Relaxed structures: Cd3Zn2Se2Te3

In Cd3Zn2Se2Te3, one Cd atom in 9 (next to 4 Se) was replaced by In, Au or Hg. All runs used one cell of 30 atoms, in which the atoms and the lattice relaxed.

Cd3Zn2Se2Te3 (Cm), relaxed in r2SCAN:
{"group": "Cm", "cell": {"a": 7.601, "b": 4.389, "c": 18.125, "beta": 98.06}, "sites": [["Cd", "2a", 0.0976, 0.5, 0.7928], ["Cd", "2a", 0.3014, 0.5, 0.4047], ["Cd", "2a", 0.403, 0, 0.2086], ["Se", "2a", 0.1505, 0, 0.4519], ["Se", "2a", 0.2524, 0.5, 0.2568], ["Te", "2a", 0.0452, 0.5, 0.6358], ["Te", "2a", 0.3503, 0, 0.0507], ["Te", "2a", 0.4523, 0.5, 0.8564], ["Zn", "2a", 0.0012, 0, 0.0035], ["Zn", "2a", 0.1961, 0, 0.5886]]}

Cd3Zn2Se2Te3 (Cm), relaxed in PBEsol:
{"group": "Cm", "cell": {"a": 7.537, "b": 4.351, "c": 17.961, "beta": 98.07}, "sites": [["Cd", "2a", 0.0977, 0.5, 0.7928], ["Cd", "2a", 0.3013, 0.5, 0.4046], ["Cd", "2a", 0.4029, 0, 0.2085], ["Se", "2a", 0.1504, 0, 0.4518], ["Se", "2a", 0.2524, 0.5, 0.2565], ["Te", "2a", 0.0454, 0.5, 0.6361], ["Te", "2a", 0.3502, 0, 0.0506], ["Te", "2a", 0.4523, 0.5, 0.8564], ["Zn", "2a", 0.0011, 0, 0.0036], ["Zn", "2a", 0.1963, 0, 0.589]]}

In substituting for Cd (next to 4 Se) in Cd3Zn2Se2Te3 (Cm), 1 in 9, spin-polarized, relaxed in r2SCAN:
30
Lattice="6.61 3.8162 -0.0007 -6.6101 3.8163 0.0014 -2.2061 1.2737 18.0305" pbc="T T T"
Zn -6.609 3.816 0.049
Zn 2.205 3.815 0.048
Zn -2.203 3.816 0.06
Te 0 2.544 0.891
Te -2.2 6.363 0.893
Te 2.203 6.356 0.892
Cd -0.014 2.552 3.728
Cd 2.204 6.34 3.728
Cd -2.185 6.37 3.729
Se -2.202 1.272 4.62
Se -4.404 5.087 4.562
Se 0.001 5.087 4.62
Cd -2.206 1.274 7.276
In -4.411 5.091 7.302
Cd -0.003 5.089 7.276
Se -2.14 3.78 8.189
Se 2.201 3.897 8.189
Se -0.071 7.594 8.19
Zn -2.191 3.809 10.651
Zn 2.202 3.836 10.651
Zn -0.018 7.624 10.651
Te 0.009 2.539 11.484
Te -4.409 2.557 11.487
Te -2.216 6.356 11.487
Cd 0.001 2.544 14.307
Cd -4.41 2.552 14.311
Cd -2.211 6.36 14.311
Te -2.206 1.274 15.434
Te -4.411 5.091 15.449
Te -0.003 5.089 15.434

In substituting for Cd (next to 4 Se) in Cd3Zn2Se2Te3 (Cm), 1 in 9, spin-polarized, relaxed in PBEsol:
30
Lattice="6.5636 3.789 -0.0008 -6.5641 3.7898 0.0016 -2.1914 1.2652 17.8085" pbc="T T T"
Zn -2.186 3.789 0.069
Zn 2.189 3.79 0.06
Zn 0 7.577 0.061
Te 0.003 2.525 0.888
Te -2.188 6.316 0.89
Te 2.187 6.315 0.89
Cd -0.016 2.536 3.701
Cd -2.17 6.326 3.703
Cd 2.188 6.295 3.702
Se -4.375 5.052 4.523
Se -2.187 1.263 4.553
Se 0.001 5.052 4.553
Cd -2.191 1.266 7.177
In -4.38 5.055 7.213
Cd -0.004 5.054 7.177
Se -2.143 3.763 8.065
Se 2.184 3.849 8.064
Se -0.054 7.552 8.065
Zn -2.183 3.787 10.523
Zn 2.185 3.798 10.521
Zn -0.01 7.576 10.522
Te -4.379 2.533 11.337
Te 0.003 2.524 11.337
Te -2.196 6.315 11.337
Cd -4.379 2.532 14.136
Cd -0.001 2.527 14.135
Cd -2.195 6.316 14.136
Te -2.191 1.265 15.241
Te -0.003 5.055 15.241
Te -4.38 5.055 15.252

Au substituting for Cd (next to 4 Se) in Cd3Zn2Se2Te3 (Cm), 1 in 9, relaxed in r2SCAN:
30
Lattice="6.5677 3.7905 -0.0162 -6.5688 3.7925 0.0323 -2.2556 1.3023 17.8663" pbc="T T T"
Zn -6.562 3.792 0.114
Zn -2.185 3.789 0.1
Zn 2.193 3.786 0.082
Te -4.371 2.525 0.937
Te 0.01 2.522 0.932
Te -2.183 6.314 0.937
Cd 0.042 2.503 3.798
Cd -4.369 2.561 3.794
Cd -2.213 6.294 3.794
Se 4.386 5.046 4.575
Se 0.011 5.052 4.591
Se -4.36 5.045 4.701
Cd 4.334 5.069 7.237
Cd -0.036 5.087 7.253
Au -4.412 5.075 7.362
Se -2.252 3.828 8.033
Se 2.148 3.778 8.033
Se -6.578 3.835 8.065
Zn -6.629 3.83 10.486
Zn -2.263 3.834 10.46
Zn 2.126 3.825 10.453
Te -4.438 2.564 11.349
Te -0.062 2.564 11.328
Te -2.251 6.353 11.349
Cd -4.438 2.563 14.15
Cd -0.064 2.564 14.131
Cd -2.25 6.353 14.15
Te -2.245 1.296 15.301
Te -4.436 5.089 15.316
Te -0.056 5.088 15.301

Au substituting for Cd (next to 4 Se) in Cd3Zn2Se2Te3 (Cm), 1 in 9, relaxed in PBEsol:
30
Lattice="6.5108 3.7584 -0.0184 -6.5113 3.7593 0.0368 -2.2456 1.2965 17.6997" pbc="T T T"
Zn -6.509 3.761 0.119
Zn -2.169 3.758 0.102
Zn 2.17 3.756 0.082
Te -4.336 2.504 0.933
Te 0.007 2.502 0.925
Te -2.167 6.262 0.933
Cd -4.334 2.541 3.758
Cd 0.036 2.485 3.758
Cd -2.197 6.242 3.758
Se 0.008 5.011 4.549
Se 4.345 5.005 4.531
Se -4.327 5.004 4.665
Cd -0.038 5.042 7.193
Cd 4.295 5.029 7.175
Au -4.38 5.034 7.278
Se 2.129 3.736 7.952
Se -6.513 3.806 7.989
Se -2.244 3.801 7.954
Zn -6.578 3.798 10.398
Zn -2.246 3.803 10.368
Zn 2.103 3.797 10.361
Te -4.403 2.545 11.249
Te -0.065 2.543 11.224
Te -2.235 6.299 11.249
Cd -4.405 2.545 14.02
Cd -0.07 2.546 13.998
Cd -2.236 6.301 14.02
Te -2.231 1.288 15.157
Te -4.404 5.048 15.174
Te -0.06 5.047 15.157

Hg substituting for Cd (next to 4 Se) in Cd3Zn2Se2Te3 (Cm), 1 in 9, relaxed in r2SCAN:
30
Lattice="6.5871 3.8031 -0.0008 -6.5871 3.8031 0.0016 -2.199 1.2696 17.9531" pbc="T T T"
Zn -6.587 3.803 0.063
Zn -2.196 3.803 0.063
Zn 2.196 3.803 0.062
Te -0.001 2.536 0.907
Te -2.195 6.339 0.908
Te 2.196 6.338 0.907
Cd -0.005 2.538 3.742
Cd -2.19 6.342 3.743
Cd 2.196 6.332 3.742
Se -2.195 1.268 4.611
Se -4.391 5.071 4.586
Se 0 5.071 4.611
Cd -2.198 1.269 7.264
Hg -4.394 5.072 7.263
Cd -0.002 5.072 7.264
Se -2.184 3.796 8.123
Se 2.193 3.821 8.123
Se -0.016 7.599 8.124
Zn -6.589 3.805 10.576
Zn -2.2 3.805 10.575
Zn 2.193 3.804 10.574
Te -4.394 2.538 11.419
Te -0.002 2.537 11.417
Te -2.2 6.34 11.419
Cd -4.393 2.537 14.236
Cd -0.002 2.536 14.233
Cd -2.198 6.339 14.236
Te -2.197 1.269 15.375
Te -4.393 5.072 15.377
Te -0.002 5.071 15.375

Hg substituting for Cd (next to 4 Se) in Cd3Zn2Se2Te3 (Cm), 1 in 9, relaxed in PBEsol:
30
Lattice="6.5317 3.7711 -0.0011 -6.5317 3.7711 0.0022 -2.1816 1.2596 17.7915" pbc="T T T"
Zn -6.532 3.772 0.064
Zn -2.178 3.772 0.064
Zn 2.177 3.771 0.062
Te -0.001 2.515 0.898
Te -2.177 6.286 0.899
Te 2.177 6.285 0.898
Cd -0.005 2.517 3.706
Cd -2.172 6.288 3.707
Cd 2.177 6.279 3.706
Se -4.354 5.028 4.541
Se -2.177 1.257 4.566
Se 0 5.028 4.566
Cd -2.18 1.259 7.198
Hg -4.358 5.03 7.195
Cd -0.003 5.03 7.198
Se -2.168 3.766 8.049
Se 2.174 3.787 8.048
Se -0.015 7.537 8.049
Zn -6.535 3.773 10.488
Zn -2.181 3.774 10.487
Zn 2.174 3.773 10.486
Te -4.358 2.517 11.321
Te -0.003 2.516 11.318
Te -2.182 6.287 11.321
Cd -4.357 2.516 14.108
Cd -0.002 2.515 14.105
Cd -2.18 6.286 14.108
Te -2.179 1.258 15.235
Te -4.357 5.029 15.236
Te -0.002 5.029 15.235
